Crystal record: C4VMo7 (P3m1)

This crystal was derived from CV2 (P-3m1) by replacing 87.5% of the V by Mo in an ordered pattern.

How was it computed?
The geometry is from r2SCAN (our DFT code, 500 eV cutoff) under symmetry constraints. Single-point runs followed with RPA@r2SCAN (VASP). Values from PBEsol (our DFT code) follow a separate relaxation.

Computing times, on virtual CPUs of a shared AMD EPYC server
Method | k-points | One run
r2SCAN (our DFT code) | 7×7×7 | 77 s on 1 CPU
PBEsol (our DFT code) | 7×7×7 | 49 s on 1 CPU
OFR2 (VASP) | 7×7×7 | not given
RPA@r2SCAN (VASP) | n/a | not given
One run is the wall time to compute the 12-atom cell from scratch, at fixed geometry with those k-points, plus any analysis of its bands, orbitals and charges, which differs between methods. The RPA's time for a cell covers about twenty starts of its program, on the primitive cell and several k-meshes, which count as one run.

The formation energy's elemental references include diamond-cubic C. The RPA's numerical error is about 5 meV per atom in a crystal with a clear gap and 15 in one without, or at times three times that, so it doesn't resolve smaller differences. The density of states is a broadened average over interpolated bands, and can be 20% or more from the value at the Fermi level itself.

What does the calculation predict?
Formation energy (eV/atom): r2SCAN gives −0.184, PBEsol gives −0.202, RPA@r2SCAN gives −0.141
Volume per atom (Å³): r2SCAN gives 12.28, PBEsol gives 12.06
Bulk modulus (GPa): PBEsol gives 284
Density of states within 0.4 eV of E_F (states/eV per atom): r2SCAN gives 0.46, PBEsol gives 0.48

It has no band gap in r2SCAN, and the states at the Fermi level are mainly Mo d.

What is known of its stability?
At 0 K, r2SCAN finds no imaginary vibration at the zone centre. Its r2SCAN energy of mixing from CV2 and CMo2 in the P-3m1 structure is −16 meV/atom. In RPA@r2SCAN (VASP), at the r2SCAN geometry, this crystal's energy of mixing from CV2 and CMo2 in the P-3m1 structure is −5.3 meV/atom.

Where are the atoms?
data_C4VMo7
_symmetry_space_group_name_H-M 'P3m1'
_symmetry_Int_Tables_number 156
_cell_length_a 6.071
_cell_length_b 6.071
_cell_length_c 4.615
_cell_angle_alpha 90
_cell_angle_beta 90
_cell_angle_gamma 120
loop_
_atom_site_label
_atom_site_fract_x
_atom_site_fract_y
_atom_site_fract_z
C1 0.1708 0.3416 0.005
C2 0.6667 0.3333 0.9982
Mo1 0.332 0.166 0.2507
V1 0.3333 0.6667 0.2442
Mo2 0 0 0.7519
Mo3 0.0006 0.5003 0.7462